Relaxed structures: ScHf3Al8

In ScHf3Al8, one Al atom in 24 (site 2 of 4) was replaced by Ga, Cd or Tl. All runs used one cell of 36 atoms, in which the atoms and the lattice relaxed.

ScHf3Al8 (Cm), relaxed in r2SCAN:
{"group": "Cm", "cell": {"a": 9.131, "b": 5.272, "c": 9.136, "beta": 109.45}, "sites": [["Al", "2a", 0.1877, 0, 0.5631], ["Al", "2a", 0.1878, 0.5, 0.0633], ["Al", "2a", 0.4372, 0, 0.8116], ["Al", "2a", 0.4378, 0.5, 0.3143], ["Al", "4b", 0.1872, 0.25, 0.8116], ["Al", "4b", 0.1883, 0.2505, 0.3143], ["Hf", "2a", 0, 0.5, 0.5], ["Hf", "2a", 0.3745, 0.5, 0.6237], ["Hf", "2a", 0.3759, 0, 0.128], ["Sc", "2a", 0.0001, 0, 0.0004]]}

ScHf3Al8 (Cm), relaxed in PBEsol:
{"group": "Cm", "cell": {"a": 9.1, "b": 5.254, "c": 9.105, "beta": 109.44}, "sites": [["Al", "2a", 0.1877, 0, 0.5631], ["Al", "2a", 0.1878, 0.5, 0.0633], ["Al", "2a", 0.4372, 0, 0.8117], ["Al", "2a", 0.4378, 0.5, 0.3142], ["Al", "4b", 0.1872, 0.25, 0.8117], ["Al", "4b", 0.1882, 0.2504, 0.3142], ["Hf", "2a", 0, 0.5, 0.5], ["Hf", "2a", 0.3746, 0.5, 0.6237], ["Hf", "2a", 0.3759, 0, 0.1279], ["Sc", "2a", 0.0001, 0, 0.0004]]}

ScHf3Al8 (Cm), relaxed in HISS:
{"group": "Cm", "cell": {"a": 9.128, "b": 5.271, "c": 9.134, "beta": 109.44}, "sites": [["Al", "2a", 0.0622, 0, 0.6856], ["Al", "2a", 0.0628, 0.5, 0.1885], ["Al", "2a", 0.3122, 0, 0.9366], ["Al", "2a", 0.3123, 0.5, 0.4369], ["Al", "4b", 0.3117, 0.2495, 0.6856], ["Al", "4b", 0.3128, 0.25, 0.1885], ["Hf", "2a", 0.1241, 0.5, 0.8721], ["Hf", "2a", 0.1255, 0, 0.3762], ["Hf", "2a", 0.4999, 0, 0.5001], ["Sc", "2a", 0.4999, 0.5, 0.9997]]}

ScHf3Al8 (Cm), relaxed in HSE06:
{"group": "Cm", "cell": {"a": 9.149, "b": 5.283, "c": 9.154, "beta": 109.44}, "sites": [["Al", "2a", 0.1877, 0, 0.5631], ["Al", "2a", 0.1878, 0.5, 0.0634], ["Al", "2a", 0.4372, 0, 0.8116], ["Al", "2a", 0.4378, 0.5, 0.3143], ["Al", "4b", 0.1872, 0.25, 0.8117], ["Al", "4b", 0.1882, 0.2504, 0.3143], ["Hf", "2a", 0.0001, 0.5, 0.4999], ["Hf", "2a", 0.3745, 0.5, 0.6238], ["Hf", "2a", 0.3759, 0, 0.128], ["Sc", "2a", 0.0001, 0, 0.0002]]}

Ga substituting for Al (site 2 of 4) in ScHf3Al8 (Cm), 1 in 24, relaxed in r2SCAN:
36
Lattice="7.9058 -4.5644 0.0013 7.9062 4.5651 0.0006 -2.6342 1.5209 8.6006" pbc="T T T"
Sc 0.002 -0.001 0.004
Sc 5.269 -0.001 0.002
Sc 10.541 0.003 0.002
Al 5.27 -3.043 0.546
Al 2.636 1.522 0.545
Al 7.906 1.521 0.546
Hf 2.633 -1.52 1.1
Hf 7.906 -1.524 1.105
Hf 5.273 3.045 1.104
Al 6.588 -3.804 2.705
Al 5.273 -1.526 2.707
Al 10.54 -1.526 2.708
Al 1.318 0.761 2.704
Al 3.949 0.761 2.707
Al 6.592 0.765 2.707
Al 9.221 0.765 2.708
Al 11.864 0.761 2.708
Al 7.906 3.043 2.705
Hf 2.64 -1.524 4.298
Hf 7.907 -1.517 4.299
Hf 5.268 3.041 4.298
Ga 0.001 0 4.841
Al 5.271 0 4.844
Al 10.542 0 4.844
Hf 5.267 -3.041 5.37
Hf 2.64 1.524 5.368
Hf 7.907 1.517 5.369
Al 1.317 -0.76 6.978
Al 3.951 -0.76 6.979
Al 6.589 -0.764 6.979
Al 9.224 -0.764 6.979
Al 0.001 1.519 6.978
Al 5.274 1.523 6.978
Al 10.54 1.523 6.979
Al 3.957 3.805 6.978
Al 6.592 3.805 6.979

Ga substituting for Al (site 2 of 4) in ScHf3Al8 (Cm), 1 in 24, relaxed in PBEsol:
36
Lattice="7.8785 -4.5487 0.0013 7.879 4.5495 0.0007 -2.6251 1.5156 8.5707" pbc="T T T"
Sc 0.002 -0.001 0.004
Sc 5.25 -0.001 0.002
Sc 10.505 0.003 0.002
Al 5.252 -3.032 0.544
Al 2.627 1.517 0.543
Al 7.879 1.516 0.544
Hf 2.624 -1.515 1.095
Hf 7.879 -1.518 1.1
Hf 5.255 3.034 1.1
Al 6.565 -3.791 2.696
Al 5.255 -1.52 2.697
Al 10.503 -1.52 2.698
Al 1.314 0.758 2.695
Al 3.936 0.759 2.697
Al 6.569 0.762 2.697
Al 9.19 0.762 2.697
Al 11.823 0.759 2.698
Al 7.879 3.033 2.696
Hf 2.63 -1.518 4.283
Hf 7.879 -1.513 4.284
Hf 5.25 3.031 4.283
Ga 0.001 0 4.824
Al 5.253 0 4.827
Al 10.506 0 4.828
Hf 5.25 -3.031 5.351
Hf 2.63 1.518 5.35
Hf 7.879 1.513 5.351
Al 1.312 -0.757 6.954
Al 3.938 -0.757 6.956
Al 6.567 -0.761 6.956
Al 9.192 -0.761 6.956
Al 0.001 1.513 6.954
Al 5.256 1.518 6.955
Al 10.504 1.518 6.956
Al 3.943 3.792 6.955
Al 6.569 3.792 6.955

Ga substituting for Al (site 2 of 4) in ScHf3Al8 (Cm), 1 in 24, relaxed in HISS:
36
Lattice="7.9027 -4.5626 0.0014 7.903 4.5632 0.0007 -2.6331 1.5202 8.6017" pbc="T T T"
Sc 0.002 -0.001 0.002
Sc 5.266 -0.001 0.001
Sc 10.537 0.003 0.001
Al 5.268 -3.042 0.547
Al 2.636 1.523 0.546
Al 7.902 1.519 0.546
Hf 2.632 -1.519 1.1
Hf 7.902 -1.523 1.104
Hf 5.27 3.044 1.104
Al 6.585 -3.802 2.705
Al 5.271 -1.525 2.709
Al 10.536 -1.525 2.71
Al 1.318 0.761 2.704
Al 3.947 0.761 2.709
Al 6.589 0.765 2.709
Al 9.217 0.764 2.709
Al 11.86 0.761 2.71
Al 7.903 3.041 2.704
Hf 2.639 -1.523 4.298
Hf 7.904 -1.518 4.3
Hf 5.267 3.04 4.299
Ga 0.001 -0.001 4.841
Al 5.269 0 4.845
Al 10.538 0 4.845
Hf 5.265 -3.04 5.371
Hf 2.638 1.523 5.37
Hf 7.903 1.517 5.37
Al 1.316 -0.76 6.981
Al 3.95 -0.76 6.979
Al 6.587 -0.764 6.979
Al 9.221 -0.764 6.979
Al 0.001 1.518 6.981
Al 5.272 1.523 6.978
Al 10.536 1.522 6.98
Al 3.955 3.803 6.978
Al 6.589 3.803 6.982

Ga substituting for Al (site 2 of 4) in ScHf3Al8 (Cm), 1 in 24, relaxed in HSE06:
36
Lattice="7.9214 -4.5734 0.0016 7.9218 4.574 0.0008 -2.6391 1.5237 8.6216" pbc="T T T"
Sc 0.002 -0.001 0.002
Sc 5.279 -0.001 0.001
Sc 10.562 0.003 0.001
Al 5.281 -3.049 0.548
Al 2.642 1.526 0.547
Al 7.921 1.522 0.548
Hf 2.638 -1.523 1.103
Hf 7.921 -1.526 1.108
Hf 5.283 3.051 1.107
Al 6.601 -3.811 2.709
Al 5.283 -1.529 2.714
Al 10.561 -1.529 2.715
Al 1.321 0.763 2.708
Al 3.957 0.763 2.714
Al 6.605 0.766 2.714
Al 9.24 0.766 2.714
Al 11.887 0.763 2.715
Al 7.922 3.048 2.709
Hf 2.645 -1.527 4.308
Hf 7.923 -1.521 4.31
Hf 5.279 3.047 4.309
Ga 0.001 -0.001 4.852
Al 5.282 0 4.856
Al 10.563 0 4.857
Hf 5.277 -3.047 5.384
Hf 2.645 1.527 5.382
Hf 7.922 1.52 5.383
Al 1.32 -0.762 6.999
Al 3.96 -0.762 6.996
Al 6.603 -0.765 6.997
Al 9.243 -0.765 6.997
Al 0.001 1.522 6.999
Al 5.284 1.526 6.996
Al 10.561 1.526 6.997
Al 3.964 3.812 6.996
Al 6.605 3.812 7

Cd substituting for Al (site 2 of 4) in ScHf3Al8 (Cm), 1 in 24, relaxed in r2SCAN:
36
Lattice="7.9312 -4.5791 0.0011 7.9311 4.5789 0.0005 -2.6428 1.5258 8.6309" pbc="T T T"
Sc 7.928 -4.577 0.007
Sc 5.29 0.001 0.003
Sc 10.575 -0.003 0.004
Al 5.287 -3.053 0.548
Al 2.649 1.534 0.547
Al 7.927 1.518 0.548
Hf 2.646 -1.528 1.099
Hf 7.931 -1.525 1.105
Hf 5.286 3.052 1.104
Al 6.602 -3.812 2.692
Al 5.29 -1.531 2.714
Al 10.572 -1.53 2.718
Al 1.33 0.767 2.689
Al 3.961 0.762 2.714
Al 6.611 0.767 2.717
Al 9.251 0.768 2.715
Al 11.902 0.763 2.715
Al 7.932 3.043 2.69
Hf 2.673 -1.543 4.311
Hf 7.932 -1.493 4.311
Hf 5.259 3.036 4.31
Cd 0.001 0 4.859
Al 5.287 -0.002 4.86
Al 10.576 0.001 4.861
Hf 5.256 -3.034 5.392
Hf 2.676 1.545 5.391
Hf 7.932 1.489 5.392
Al 1.327 -0.766 7.028
Al 3.963 -0.762 7.005
Al 6.61 -0.767 7.005
Al 9.254 -0.766 7.003
Al 0 1.532 7.03
Al 5.291 1.527 7.003
Al 10.573 1.528 7.006
Al 3.969 3.818 7.004
Al 6.605 3.812 7.03

Cd substituting for Al (site 2 of 4) in ScHf3Al8 (Cm), 1 in 24, relaxed in PBEsol:
36
Lattice="7.9023 -4.5624 0.0009 7.9025 4.5627 0.0004 -2.6334 1.5204 8.5988" pbc="T T T"
Sc 7.9 -4.561 0.007
Sc 5.271 0.001 0.003
Sc 10.537 -0.003 0.003
Al 5.268 -3.041 0.545
Al 2.639 1.529 0.545
Al 7.898 1.512 0.545
Hf 2.636 -1.522 1.094
Hf 7.902 -1.519 1.1
Hf 5.267 3.041 1.1
Al 6.579 -3.798 2.683
Al 5.271 -1.525 2.703
Al 10.534 -1.524 2.707
Al 1.325 0.764 2.68
Al 3.946 0.759 2.703
Al 6.587 0.765 2.706
Al 9.218 0.765 2.704
Al 11.859 0.76 2.704
Al 7.903 3.034 2.681
Hf 2.662 -1.537 4.294
Hf 7.903 -1.488 4.294
Hf 5.241 3.025 4.294
Cd 0 0 4.841
Al 5.268 -0.002 4.842
Al 10.538 0.001 4.842
Hf 5.237 -3.024 5.373
Hf 2.666 1.539 5.371
Hf 7.903 1.485 5.372
Al 1.322 -0.763 7
Al 3.949 -0.759 6.98
Al 6.586 -0.765 6.98
Al 9.221 -0.764 6.978
Al 0 1.526 7.003
Al 5.272 1.522 6.977
Al 10.534 1.523 6.98
Al 3.955 3.804 6.979
Al 6.581 3.8 7.003

Cd substituting for Al (site 2 of 4) in ScHf3Al8 (Cm), 1 in 24, relaxed in HISS:
36
Lattice="7.9311 -4.579 0.0015 7.9306 4.5781 0.0008 -2.6425 1.5256 8.63" pbc="T T T"
Sc 7.928 -4.577 0.007
Sc 5.29 0.001 0.002
Sc 10.574 -0.004 0.003
Al 5.287 -3.053 0.548
Al 2.648 1.534 0.548
Al 7.926 1.518 0.548
Hf 2.646 -1.528 1.097
Hf 7.931 -1.525 1.104
Hf 5.286 3.051 1.104
Al 6.601 -3.811 2.693
Al 5.291 -1.531 2.716
Al 10.572 -1.531 2.719
Al 1.331 0.767 2.689
Al 3.96 0.761 2.715
Al 6.611 0.767 2.719
Al 9.251 0.768 2.716
Al 11.902 0.762 2.716
Al 7.931 3.042 2.689
Hf 2.672 -1.543 4.311
Hf 7.931 -1.494 4.312
Hf 5.258 3.036 4.311
Cd 0.001 0 4.858
Al 5.287 -0.002 4.86
Al 10.576 0 4.86
Hf 5.255 -3.034 5.392
Hf 2.678 1.544 5.391
Hf 7.932 1.487 5.392
Al 1.328 -0.767 7.027
Al 3.963 -0.762 7.004
Al 6.61 -0.768 7.003
Al 9.254 -0.767 7.002
Al 0 1.532 7.029
Al 5.291 1.526 7.001
Al 10.572 1.527 7.005
Al 3.97 3.817 7.003
Al 6.604 3.812 7.03

Cd substituting for Al (site 2 of 4) in ScHf3Al8 (Cm), 1 in 24, relaxed in HSE06:
36
Lattice="7.9479 -4.5887 0.0014 7.9477 4.5884 0.0007 -2.6482 1.5289 8.6497" pbc="T T T"
Sc 7.945 -4.587 0.007
Sc 5.301 0.002 0.002
Sc 10.597 -0.003 0.003
Al 5.299 -3.059 0.549
Al 2.655 1.538 0.549
Al 7.943 1.521 0.549
Hf 2.652 -1.531 1.1
Hf 7.948 -1.528 1.108
Hf 5.297 3.058 1.107
Al 6.616 -3.82 2.697
Al 5.302 -1.534 2.72
Al 10.595 -1.534 2.724
Al 1.333 0.769 2.694
Al 3.969 0.763 2.72
Al 6.625 0.769 2.724
Al 9.271 0.769 2.721
Al 11.927 0.764 2.721
Al 7.948 3.049 2.694
Hf 2.678 -1.546 4.32
Hf 7.948 -1.496 4.321
Hf 5.27 3.042 4.32
Cd 0.001 0 4.869
Al 5.298 -0.002 4.871
Al 10.598 0.001 4.871
Hf 5.266 -3.04 5.405
Hf 2.683 1.548 5.403
Hf 7.949 1.49 5.404
Al 1.33 -0.768 7.044
Al 3.972 -0.763 7.021
Al 6.624 -0.769 7.021
Al 9.274 -0.768 7.019
Al 0.001 1.535 7.046
Al 5.302 1.53 7.018
Al 10.595 1.53 7.022
Al 3.978 3.826 7.02
Al 6.619 3.82 7.047

Tl substituting for Al (site 2 of 4) in ScHf3Al8 (Cm), 1 in 24, relaxed in r2SCAN:
36
Lattice="7.9324 -4.5798 0.0019 7.9329 4.5806 0.001 -2.6426 1.5257 8.6677" pbc="T T T"
Sc 5.291 0.001 0.002
Sc 10.577 -0.002 0.003
Al 2.668 1.567 0.55
Al 5.288 -3.053 0.551
Al 7.91 1.487 0.551
Hf 2.646 -1.527 1.115
Hf 7.932 -1.526 1.118
Hf 5.288 3.054 1.117
Al 6.6 -3.81 2.648
Al 1.335 0.771 2.638
Al 7.933 3.039 2.639
Al 5.293 -1.532 2.73
Al 10.575 -1.53 2.739
Al 3.962 0.764 2.73
Al 6.612 0.767 2.738
Al 9.252 0.768 2.731
Al 11.906 0.763 2.731
Hf 2.68 -1.547 4.322
Hf 7.934 -1.487 4.324
Hf 5.255 3.033 4.323
Tl 0.001 -0.001 4.878
Al 5.287 -0.004 4.882
Al 10.58 0.004 4.883
Hf 5.253 -3.033 5.421
Hf 2.682 1.548 5.418
Hf 7.933 1.484 5.419
Al 3.964 -0.762 7.032
Al 6.612 -0.767 7.032
Al 9.257 -0.767 7.024
Al 5.293 1.527 7.023
Al 10.574 1.529 7.033
Al 3.971 3.817 7.031
Al 1.332 -0.769 7.112
Al 0.002 1.538 7.121
Al 6.602 3.81 7.122
Sc 5.286 -3.052 8.665

Tl substituting for Al (site 2 of 4) in ScHf3Al8 (Cm), 1 in 24, relaxed in PBEsol:
36
Lattice="7.9041 -4.5634 0.0021 7.9047 4.5644 0.0011 -2.633 1.5202 8.6386" pbc="T T T"
Sc 5.272 0.001 0.002
Sc 10.539 -0.002 0.003
Al 5.269 -3.042 0.549
Al 7.879 1.477 0.549
Al 2.661 1.565 0.548
Hf 2.637 -1.522 1.111
Hf 7.904 -1.521 1.114
Hf 5.269 3.043 1.113
Al 6.578 -3.798 2.639
Al 1.33 0.767 2.626
Al 7.905 3.029 2.627
Al 5.274 -1.526 2.72
Al 10.536 -1.524 2.731
Al 3.948 0.76 2.72
Al 6.588 0.765 2.73
Al 9.22 0.765 2.721
Al 11.863 0.76 2.721
Hf 2.67 -1.541 4.308
Hf 7.905 -1.482 4.309
Hf 5.237 3.022 4.308
Tl 0.001 -0.001 4.862
Al 5.268 -0.005 4.865
Al 10.543 0.005 4.866
Hf 5.234 -3.022 5.404
Hf 2.672 1.542 5.401
Hf 7.905 1.479 5.402
Al 3.95 -0.759 7.01
Al 6.589 -0.765 7.009
Al 9.224 -0.765 7
Al 5.275 1.522 6.999
Al 10.536 1.523 7.011
Al 3.957 3.804 7.008
Al 1.326 -0.766 7.09
Al 0.002 1.531 7.1
Al 6.58 3.798 7.101
Sc 5.267 -3.041 8.636

Tl substituting for Al (site 2 of 4) in ScHf3Al8 (Cm), 1 in 24, relaxed in HISS:
36
Lattice="7.9283 -4.5774 0.002 7.9286 4.5779 0.001 -2.6411 1.5249 8.6666" pbc="T T T"
Al 5.285 -3.051 0.551
Al 7.907 1.487 0.551
Al 2.666 1.565 0.55
Hf 2.643 -1.526 1.113
Hf 7.928 -1.526 1.118
Hf 5.286 3.053 1.117
Al 6.597 -3.809 2.649
Al 1.334 0.77 2.639
Al 7.928 3.038 2.64
Al 5.29 -1.531 2.731
Al 10.569 -1.53 2.74
Al 3.959 0.763 2.731
Al 6.609 0.767 2.739
Al 9.247 0.768 2.732
Al 11.9 0.762 2.732
Hf 2.676 -1.545 4.321
Hf 7.93 -1.49 4.323
Hf 5.255 3.033 4.322
Tl 0.001 -0.001 4.877
Al 5.284 -0.004 4.881
Al 10.574 0.004 4.882
Hf 5.252 -3.032 5.422
Hf 2.678 1.545 5.419
Hf 7.929 1.486 5.42
Al 3.961 -0.761 7.031
Al 6.609 -0.767 7.03
Al 9.252 -0.767 7.023
Al 5.291 1.526 7.022
Al 10.569 1.528 7.032
Al 3.969 3.815 7.029
Al 1.33 -0.768 7.11
Al 0.002 1.536 7.117
Al 6.599 3.809 7.118
Sc 5.284 -3.051 8.664
Sc 2.646 1.526 8.666
Sc 7.93 1.523 8.667

Tl substituting for Al (site 2 of 4) in ScHf3Al8 (Cm), 1 in 24, relaxed in HSE06:
36
Lattice="7.9464 -4.5879 0.0023 7.9468 4.5885 0.0012 -2.6469 1.5282 8.6878" pbc="T T T"
Al 5.297 -3.058 0.553
Al 7.923 1.488 0.553
Al 2.674 1.571 0.551
Hf 2.65 -1.53 1.117
Hf 7.946 -1.529 1.122
Hf 5.298 3.06 1.121
Al 1.337 0.772 2.642
Al 7.947 3.045 2.643
Al 6.612 -3.818 2.654
Al 5.302 -1.534 2.736
Al 10.593 -1.533 2.747
Al 3.969 0.765 2.736
Al 6.624 0.769 2.745
Al 9.269 0.769 2.737
Al 11.927 0.764 2.737
Hf 2.684 -1.549 4.332
Hf 7.948 -1.491 4.334
Hf 5.266 3.039 4.332
Tl 0.001 -0.001 4.89
Al 5.296 -0.005 4.893
Al 10.599 0.004 4.894
Hf 5.263 -3.038 5.435
Hf 2.686 1.55 5.432
Hf 7.948 1.488 5.433
Al 3.971 -0.763 7.049
Al 6.624 -0.768 7.049
Al 9.274 -0.769 7.041
Al 5.303 1.529 7.04
Al 3.978 3.824 7.048
Al 1.334 -0.77 7.13
Al 0.002 1.539 7.139
Al 10.593 1.531 7.051
Al 6.615 3.817 7.14
Sc 5.296 -3.057 8.685
Sc 2.653 1.529 8.688
Sc 7.949 1.526 8.689
